Relaxed structures: Zn2SeTe

Biaxial strain was applied to Zn2SeTe in the (0001) plane. Positive strain is tensile. Indices refer to the conventional cell of the ordered crystal (R3m). On the cubic axes of the simpler crystal in which Se and Te aren't told apart, (0001) is of the type {111}. The atoms and the rest of the lattice relaxed, so that the only stress is the imposed one.

Zn2SeTe (R3m), -2.4% biaxial strain in the (0001) plane, relaxed in PBEsol (Quantum ESPRESSO) (doubtful):
{"group": "R3m", "cell": {"a": 4.042, "c": 82.35}, "sites": [["Se", "3a", 0, 0, 0.2212], ["Se", "3a", 0, 0, 0.3436], ["Se", "3a", 0, 0, 0.5936], ["Se", "3a", 0, 0, 0.716], ["Te", "3a", 0, 0, 0.0907], ["Te", "3a", 0, 0, 0.4683], ["Te", "3a", 0, 0, 0.8458], ["Te", "3a", 0, 0, 0.9682], ["Zn", "3a", 0, 0, 0.0589], ["Zn", "3a", 0, 0, 0.1918], ["Zn", "3a", 0, 0, 0.3142], ["Zn", "3a", 0, 0, 0.4367], ["Zn", "3a", 0, 0, 0.5639], ["Zn", "3a", 0, 0, 0.6864], ["Zn", "3a", 0, 0, 0.8142], ["Zn", "3a", 0, 0, 0.9364]]}

Zn2SeTe (R3m), -1.2% biaxial strain in the (0001) plane, relaxed in PBEsol (Quantum ESPRESSO) (doubtful):
{"group": "R3m", "cell": {"a": 4.091, "c": 81.679}, "sites": [["Se", "3a", 0, 0, 0.2838], ["Se", "3a", 0, 0, 0.4063], ["Se", "3a", 0, 0, 0.6563], ["Se", "3a", 0, 0, 0.7787], ["Te", "3a", 0, 0, 0.0316], ["Te", "3a", 0, 0, 0.154], ["Te", "3a", 0, 0, 0.5316], ["Te", "3a", 0, 0, 0.9091], ["Zn", "3a", 0, 0, 0.0637], ["Zn", "3a", 0, 0, 0.1859], ["Zn", "3a", 0, 0, 0.3138], ["Zn", "3a", 0, 0, 0.4362], ["Zn", "3a", 0, 0, 0.5634], ["Zn", "3a", 0, 0, 0.686], ["Zn", "3a", 0, 0, 0.8084], ["Zn", "3a", 0, 0, 0.9412]]}

Zn2SeTe (R3m), +1.2% biaxial strain in the (0001) plane, relaxed in PBEsol (Quantum ESPRESSO) (doubtful):
{"group": "R3m", "cell": {"a": 4.191, "c": 80.386}, "sites": [["Se", "3a", 0, 0, 0.2836], ["Se", "3a", 0, 0, 0.406], ["Se", "3a", 0, 0, 0.656], ["Se", "3a", 0, 0, 0.7784], ["Te", "3a", 0, 0, 0.0313], ["Te", "3a", 0, 0, 0.1537], ["Te", "3a", 0, 0, 0.5313], ["Te", "3a", 0, 0, 0.9088], ["Zn", "3a", 0, 0, 0.064], ["Zn", "3a", 0, 0, 0.1862], ["Zn", "3a", 0, 0, 0.314], ["Zn", "3a", 0, 0, 0.4364], ["Zn", "3a", 0, 0, 0.5638], ["Zn", "3a", 0, 0, 0.6863], ["Zn", "3a", 0, 0, 0.8087], ["Zn", "3a", 0, 0, 0.9415]]}

Zn2SeTe (R3m), +2.4% biaxial strain in the (0001) plane, relaxed in PBEsol (Quantum ESPRESSO) (doubtful):
{"group": "R3m", "cell": {"a": 4.24, "c": 79.818}, "sites": [["Se", "3a", 0, 0, 0.2217], ["Se", "3a", 0, 0, 0.3441], ["Se", "3a", 0, 0, 0.5941], ["Se", "3a", 0, 0, 0.7166], ["Te", "3a", 0, 0, 0.0914], ["Te", "3a", 0, 0, 0.4689], ["Te", "3a", 0, 0, 0.8464], ["Te", "3a", 0, 0, 0.9689], ["Zn", "3a", 0, 0, 0.0584], ["Zn", "3a", 0, 0, 0.1912], ["Zn", "3a", 0, 0, 0.3135], ["Zn", "3a", 0, 0, 0.4361], ["Zn", "3a", 0, 0, 0.5635], ["Zn", "3a", 0, 0, 0.6859], ["Zn", "3a", 0, 0, 0.8136], ["Zn", "3a", 0, 0, 0.9359]]}

Zn2SeTe (R3m), +2.4% biaxial strain in the (0001) plane, other dimensions held, relaxed in PBEsol (Quantum ESPRESSO) (doubtful):
{"group": "R3m", "cell": {"a": 4.24, "c": 81.013}, "sites": [["Se", "3a", 0, 0, 0.2215], ["Se", "3a", 0, 0, 0.3439], ["Se", "3a", 0, 0, 0.594], ["Se", "3a", 0, 0, 0.7164], ["Te", "3a", 0, 0, 0.0913], ["Te", "3a", 0, 0, 0.4688], ["Te", "3a", 0, 0, 0.8463], ["Te", "3a", 0, 0, 0.9688], ["Zn", "3a", 0, 0, 0.0586], ["Zn", "3a", 0, 0, 0.1912], ["Zn", "3a", 0, 0, 0.3136], ["Zn", "3a", 0, 0, 0.4362], ["Zn", "3a", 0, 0, 0.5636], ["Zn", "3a", 0, 0, 0.686], ["Zn", "3a", 0, 0, 0.8137], ["Zn", "3a", 0, 0, 0.9361]]}
